Tetragonal CoNiCuAl from first principles

This crystal was built from PtNiCuAl (P4mm; itself made from NiAl by substitution) by replacing Pt by Co.

How was it computed?
VASP relaxed the cell in PBEsol, with PBE PAW potentials (Al, Co, Ni, Cu), a 500 eV cutoff, Gaussian smearing of 0.1 eV. That geometry also served for SCAN (VASP). A copy was also relaxed with the machine-learned potential MACE-MPA-0.

Computing times, on virtual CPUs of a shared server
Method | k-points | Work | Runs | Total CPU time
PBEsol (VASP) | 13×13×7 | 5 cells of 4 atoms, relaxed | 45 | 71 min
SCAN (VASP) | 13×13×7 | 5 cells of 4 atoms, fixed geometry | 5 | 63 min
This crystal was computed as one of a series. A total includes any relaxation, mostly from another method's geometry, and further runs for band edges, spin states, other properties or references, whose cells and meshes can differ.

A machine-learned potential finds that this structure, once disturbed, distorts and gains at least 50 meV per atom. The density of states is a broadened average over interpolated bands, and can be 20% or more from the value at the Fermi level itself. The Fermi velocity is from interpolated bands, which at times puts it 10 to 20% too low. Bulk CoNiCuAl was computed with parallel spins. At its relaxed geometry under PBEsol, the lower of two antiparallel starts ends within 15 meV per magnetic atom, so the true order is left open.

Where are the atoms?
The crystal is tetragonal (P4mm). Its primitive cell in JSON:
{"lattice_angstrom": [[2.8803, 0.0, 0.0], [0.0, 2.8803, 0.0], [0.0, 0.0, 5.5083]], "species": ["Al", "Ni", "Cu", "Co"], "fractional": [[0.5, 0.5, 0.2589], [0.0, 0.0, 0.5057], [0.0, 0.0, 0.9915], [0.5, 0.5, 0.7439]]}

What is known of its stability?
At 0 K, MACE-MPA-0 finds it unstable against strain.

What does the calculation predict?
Property | Method and value
Formation energy (eV/atom) | PBEsol gives −0.132, MACE-MPA-0 gives −0.131
Spin moment per atom (μB) | PBEsol gives 0.41, SCAN gives 0.46
Volume per atom (Å³) | PBEsol gives 11.42, MACE-MPA-0 gives 11.80
Density of states at E_F (states/eV per atom) | PBEsol gives 0.89, SCAN gives 0.56
Mean Fermi velocity (10⁵ m/s) | PBEsol gives 2.4, SCAN gives 4.0

It has no band gap in PBEsol, and the states at the Fermi level are mainly Co d and Ni d.